Crystal record: Mo2ReSnS8 (Pm)

Mo2ReSnS8 was built from Mo2ReSnS8 (Pmm2; itself made from MoS2 by substitution) by rearranging the Mo and Sn atoms into a pattern of space group Pm.

How was it computed?
r2SCAN+D3(BJ): meta-GGA DFT (our DFT code), gave the structure
HSE06+D3(BJ): hybrid DFT (our DFT code), at the r2SCAN+D3(BJ) geometry

Computing times, on virtual CPUs of a shared AMD EPYC server
Method | k-points | One run
r2SCAN+D3(BJ) (our DFT code) | 6×6×3 | 2.8 min on 2 CPUs
r2SCAN+D3(BJ) (VASP) | 6×6×3 | not given
r2SCAN (our DFT code) | 6×6×3 | 2 min on 4 CPUs
HSE06+D3(BJ) (our DFT code) | 6×6×3 | 2.2 min on 12 CPUs
HSEsol (our DFT code) | 6×6×3 | 3.2 min on 12 CPUs
One run is the wall time to compute the 24-atom cell from scratch, at fixed geometry with those k-points, plus any analysis of its bands, orbitals and charges, which differs between methods.

The formation energy's elemental references include the S8 molecule. HSE06+D3(BJ) tends to make a metal's bands too wide and its moments too large, so a GGA is often nearer to measurement. The density of states is a broadened average over interpolated bands, and can be 20% or more from the value at the Fermi level itself.

Where are the atoms?
The crystal is monoclinic, Pm (No. 6), with a = 6.591 Å, b = 12.076 Å, c = 6.625 Å, β = 119.8°. Its sites are S 2c (0.839, 0.3715, 0.155), 2c (0.317, 0.3714, 0.155), 2c (0.157, 0.1285, 0.815), 2c (0.666, 0.1235, 0.834), 2c (0.334, 0.3792, 0.667), 2c (0.844, 0.3741, 0.687), 2c (0.158, 0.1284, 0.342), 2c (0.683, 0.1285, 0.342); Mo 1a (0.835, 0, 0.171), 1b (0.164, 1/2, 0.327), 1a (0.328, 0, 0.664), 1a (0.835, 0, 0.664); Sn 1a (0.332, 0, 0.165), 1b (0.668, 1/2, 0.335); Re 1b (0.170, 1/2, 0.839), 1b (0.670, 1/2, 0.839).

What does the calculation predict?
Formation energy (eV/atom): r2SCAN+D3(BJ) gives −0.590
Volume per atom (Å³): r2SCAN+D3(BJ) gives 19.07
Density of states within 0.4 eV of E_F (states/eV per atom): r2SCAN+D3(BJ) gives 0.27, HSE06+D3(BJ) gives 0.21

It has no band gap in r2SCAN+D3(BJ), and the states at the Fermi level are mainly Mo d and S p. It has none in HSE06+D3(BJ) or HSEsol either.

What is known of its stability?
In r2SCAN+D3(BJ) another ordering, of space group Pmm2, lies 73 meV/atom lower.